Ti3Cr2Al2C3 (R-3m)

The starting structure is that of Ti5Al2C3 (R-3m), with the Ti on one of its sites replaced by Cr.

Method
VASP relaxed the atoms and the lattice in PBE, with PBE PAW potentials (C, Al, Ti_pv, Cr_pv), a 520 eV cutoff, Gaussian smearing of 0.1 eV and 10×10×10 k-points along the computed cell's own vectors. The spins are collinear and spin–orbit coupling is left out, so no moment has an orbital part. An atom's moment is the part within a sphere round it, so the atoms' moments needn't add up to the cell's.

Computing times, on virtual CPUs of a shared Intel Xeon server
Method | k-points | Work | Runs | Total CPU time
PBE (VASP) | 10×10×10 | 1 cell of 10 atoms, relaxed | 6 | 19 h
A total includes any relaxation, mostly from another method's geometry, and further runs for band edges, spin states, other properties or references, whose cells and meshes can differ.

The PBE formation energy is against the pure elements, each relaxed by the same method, and has no fitted corrections. In a test on known compounds, such values lay typically 0.05 eV per atom from measured enthalpies, and over 0.18 in one case of ten. It doesn't show whether the crystal is stable against other compounds.

Structure
The crystal is trigonal (R-3m). Its 10-atom cell in POSCAR format:
Ti3Cr2Al2C3
1.0
-3.0002 0 0
1.5001 -2.5982 0
1.5001 0.8661 15.5391
C Al Ti Cr
3 2 3 2
Direct
0.7225 0.8612 0.5837
0.2775 0.1388 0.4163
0 0 0
0.2026 0.6013 0.8039
0.7974 0.3987 0.1961
0 0.5 0.5
0.5632 0.7816 0.3448
0.4368 0.2184 0.6552
0.3763 0.6881 0.0644
0.6237 0.3119 0.9356

Spin moments in μB, in the same order of atoms:
PBE: 0.00 0.00 0.00 0.00 0.00 0.00 0.00 0.00 0.03 0.03

Results
Net spin moment of the 10-atom cell: PBE gives 0.05 μB
Formation energy: PBE gives −0.506 eV/atom
Volume: PBE gives 12.11 Å³ per atom

In PBE the state given has no atom with a moment of 0.1 μB or more, and no gap or one of under 0.1 eV. Its spins started with sizes of 3 μB on Cr. The crystal was first relaxed from a start with parallel spins, and two other patterns of signs were then tried at that geometry. Both ended with much the same moments as the first. An order that wasn't tried may lie lower. The relaxation kept the symmetry of the atoms and their starting spins. Any distortions of under 0.02 Å were then averaged out.